Crystal record: CsRb2Ir3Se6 (Cm)

CsRb2Ir3Se6 was modelled from CsIrS2 (R3m) by replacing 66.7% of the Cs by Rb in an ordered pattern, then replacing S by Se.

How was it computed?
HSE06: hybrid DFT (our DFT code), gave the structure
r2SCAN: meta-GGA DFT (our DFT code), relaxed for itself
MACE-MPA-0: machine-learned potential, relaxed for itself
r2SCAN-L: meta-GGA DFT (VASP), at the HSE06 geometry

Computing times, on virtual CPUs of a shared AMD EPYC server
Method | k-points | One run
HSE06 (our DFT code) | 3×3×3 | 3.1 min on 2 CPUs
r2SCAN (our DFT code) | 5×5×4 | 4.5 min on 1 CPU
r2SCAN-L (VASP) | 5×5×4 | not given
mBJ (VASP) | 5×5×4 | not given
DD-r2SCANH (VASP) | 3×3×2 | not given
MACE-MPA-0 | n/a | under 1 s on 1 CPU
One run is the wall time to compute the 12-atom cell from scratch, at fixed geometry with those k-points, plus any analysis of its bands, orbitals and charges, which differs between methods. One run of DD-r2SCANH (VASP) leaves out the run for its permittivity. Semilocal runs correct the energies, forces and stresses of HSE06 (our DFT code) for a coarse k-mesh, and a single run's time leaves them out.

Spin-orbit coupling is left out of the properties listed below, though the crystal holds Ir. r2SCAN-L is an orbital-free form of r2SCAN, which takes the density's Laplacian in place of the kinetic energy density. r2SCAN-L typically makes a semiconductor's gap 0.8 eV too narrow. The HSE06 k-mesh is coarse, which can put its gap about 0.05 eV off.

Where are the atoms?
Monoclinic, Cm (No. 8), with a = 6.719 Å, b = 11.637 Å, c = 7.858 Å, β = 106.6°
Se 2a (0.551, 0, 0.665), 4b (0.057, 0.1674, 0.665), 4b (0.286, 0.1679, 0.354), 2a (0.782, 0, 0.353)
Cs 2a (0.999, 0, 0.000)
Rb 4b (0.002, 0.3331, 0.005)
Ir 4b (0.171, 0.3335, 0.511), 2a (0.169, 0, 0.508)

What does the calculation predict?
Property | Method and value
Band gap (eV) | HSE06 gives 1.96, r2SCAN gives 1.29, r2SCAN-L gives 1.18
Formation energy (eV/atom) | HSE06 gives −0.762, r2SCAN gives −0.732, MACE-MPA-0 gives −0.580
Volume per atom (Å³) | HSE06 gives 24.54, r2SCAN gives 24.72, MACE-MPA-0 gives 25.42
Bulk modulus (GPa) | MACE-MPA-0 gives 55
Shear modulus (GPa) | MACE-MPA-0 gives 28
Debye temperature from elasticity (K) | MACE-MPA-0 gives 221

In HSE06 the gap is indirect.

What is known of its stability?
At 0 K, HSE06 finds no imaginary vibration at the zone centre.